Relaxed structures: SnGe3Si

One point defect at a time was put into SnGe3Si: Si vacancy (site 1 of 2); Si-on-Ge antisite (site 3 of 6). The perfect cell has 30 atoms. Its lattice was held, and the atoms relaxed.

SnGe3Si (Imm2), relaxed in PBEsol:
{"group": "Imm2", "cell": {"a": 4.094, "b": 4.096, "c": 29.037}, "sites": [["Ge", "2a", 0, 0, 0.1589], ["Ge", "2a", 0, 0, 0.3421], ["Ge", "2a", 0, 0, 0.5483], ["Ge", "2a", 0, 0, 0.9525], ["Ge", "2b", 0, 0.5, 0.0004], ["Ge", "2b", 0, 0.5, 0.7942], ["Si", "2a", 0, 0, 0.7482], ["Si", "2b", 0, 0.5, 0.2045], ["Sn", "2b", 0, 0.5, 0.3973], ["Sn", "2b", 0, 0.5, 0.6035]]}

A neutral Si vacancy (site 1 of 2) in SnGe3Si (Imm2), 30-atom cell, relaxed in r2SCAN:
29
Lattice="4.1008 4.0963 0 4.1008 -8.1926 0 -2.0504 -2.0481 -14.5564" pbc="T T T"
Ge 2.052 -10.234 -14.546
Ge 2.05 -6.144 -14.537
Ge 2.049 -2.054 -14.546
Ge 2.059 -8.196 -13.125
Ge 2.041 -4.093 -13.125
Ge 2.05 0 -13.135
Sn -0.006 -4.071 -11.495
Sn 4.101 -4.096 -11.521
Sn 0.006 -0.026 -11.495
Ge 4.126 -6.159 -9.88
Ge 4.075 -2.034 -9.88
Ge 0 -2.048 -9.765
Si 2.05 -6.144 -8.613
Si 6.113 -6.087 -8.483
Si 2.089 -2.106 -8.483
Si 2.065 -4.139 -7.299
Si 6.136 -4.054 -7.299
Ge 0.085 0.044 -6.167
Ge 4.016 -0.044 -6.167
Ge 4.101 -4.096 -5.94
Ge 4.101 2.048 -4.778
Ge 4.119 -6.188 -4.639
Ge 4.082 -2.004 -4.639
Sn 2.014 -2.06 -3.041
Sn 6.151 -2.048 -3.01
Sn 2.087 2.06 -3.041
Ge 2.049 -4.094 -1.394
Ge 6.152 -4.099 -1.394
Ge 2.05 0 -1.414

A neutral Si vacancy (site 1 of 2) in SnGe3Si (Imm2), 30-atom cell, relaxed in PBEsol:
29
Lattice="4.0959 4.0941 0 4.0959 -8.1881 0 -2.0479 -2.047 -14.5187" pbc="T T T"
Ge 2.048 -10.226 -14.507
Ge 2.048 -6.141 -14.496
Ge 2.048 -2.056 -14.507
Ge 2.055 -8.191 -13.077
Ge 2.04 -4.091 -13.077
Ge 2.048 0 -13.084
Sn 4.096 -4.094 -11.46
Sn 0 -4.049 -11.432
Sn 0 -0.045 -11.432
Ge 4.142 -6.164 -9.825
Ge 4.05 -2.024 -9.825
Ge 0 -2.047 -9.661
Si 2.048 -6.141 -8.593
Si 6.093 -6.161 -8.356
Si 2.098 -2.027 -8.356
Si 2.056 -4.136 -7.276
Si 6.136 -4.052 -7.276
Ge 3.908 -0.06 -6.273
Ge 0.188 0.06 -6.273
Ge 4.096 -4.094 -5.912
Ge 0 -2.047 -4.857
Ge 4.126 -6.217 -4.657
Ge 4.066 -1.971 -4.657
Sn 1.987 -2.065 -3.063
Sn 2.109 2.065 -3.063
Sn 6.144 -2.047 -3.03
Ge 2.049 -4.093 -1.4
Ge 6.143 -4.095 -1.4
Ge 2.048 0 -1.425

A neutral Si-on-Ge antisite (site 3 of 6) in SnGe3Si (Imm2), 30-atom cell, relaxed in r2SCAN:
30
Lattice="4.1008 4.0963 0 4.1008 -8.1926 0 -2.0504 -2.0481 -14.5564" pbc="T T T"
Ge 2.05 -6.144 -14.554
Ge 2.047 -2.051 -14.552
Ge -2.047 -2.046 -14.552
Ge 2.049 -8.191 -13.156
Ge 2.052 -4.098 -13.156
Ge 2.05 0 -13.156
Sn 4.099 -8.191 -11.55
Sn 0.002 -4.098 -11.55
Sn 4.101 -4.096 -11.55
Ge 4.098 -6.143 -9.935
Ge 0 -2.048 -9.935
Ge 4.103 -2.049 -9.935
Si 2.05 -6.144 -8.599
Si 2.054 -2.046 -8.604
Si 2.047 2.046 -8.604
Si 2.047 -4.091 -7.317
Si 6.154 -4.101 -7.317
Si 2.05 0 -7.312
Ge 4.101 -4.096 -5.982
Ge 0 -0.028 -5.963
Ge 4.101 0.028 -5.963
Ge 4.104 -6.151 -4.585
Ge 4.098 -2.042 -4.585
Si 4.101 2.048 -4.597
Sn 2.022 -2.048 -3.009
Sn 6.151 -2.048 -2.983
Sn 2.079 2.048 -3.009
Ge 2.046 -4.09 -1.388
Ge 6.155 -4.103 -1.388
Ge 2.05 0 -1.396

A neutral Si-on-Ge antisite (site 3 of 6) in SnGe3Si (Imm2), 30-atom cell, relaxed in PBEsol:
30
Lattice="4.0959 4.0941 0 4.0959 -8.1881 0 -2.0479 -2.047 -14.5187" pbc="T T T"
Ge 2.048 -6.141 -14.516
Ge -2.044 -2.045 -14.513
Ge 2.044 -2.049 -14.513
Ge 2.046 -8.187 -13.119
Ge 2.05 -4.096 -13.119
Ge 2.048 0 -13.119
Sn 4.094 -8.186 -11.513
Sn 0.002 -4.096 -11.513
Sn 4.096 -4.094 -11.513
Ge 4.093 -6.14 -9.9
Ge 0 -2.047 -9.901
Ge 4.099 -2.048 -9.9
Si 2.048 -6.141 -8.57
Si 2.051 -2.044 -8.576
Si 2.045 2.044 -8.576
Si 2.044 -4.089 -7.302
Si 6.147 -4.1 -7.302
Si 2.048 0 -7.296
Ge 4.096 -4.094 -5.974
Ge 0 -0.029 -5.954
Ge 4.096 0.029 -5.954
Ge 4.099 -6.148 -4.581
Ge 4.093 -2.04 -4.581
Si 4.096 2.047 -4.592
Sn 2.018 -2.047 -3.007
Sn 6.144 -2.047 -2.979
Sn 2.078 2.047 -3.007
Ge 2.044 -4.087 -1.386
Ge 6.148 -4.102 -1.386
Ge 2.048 0 -1.395
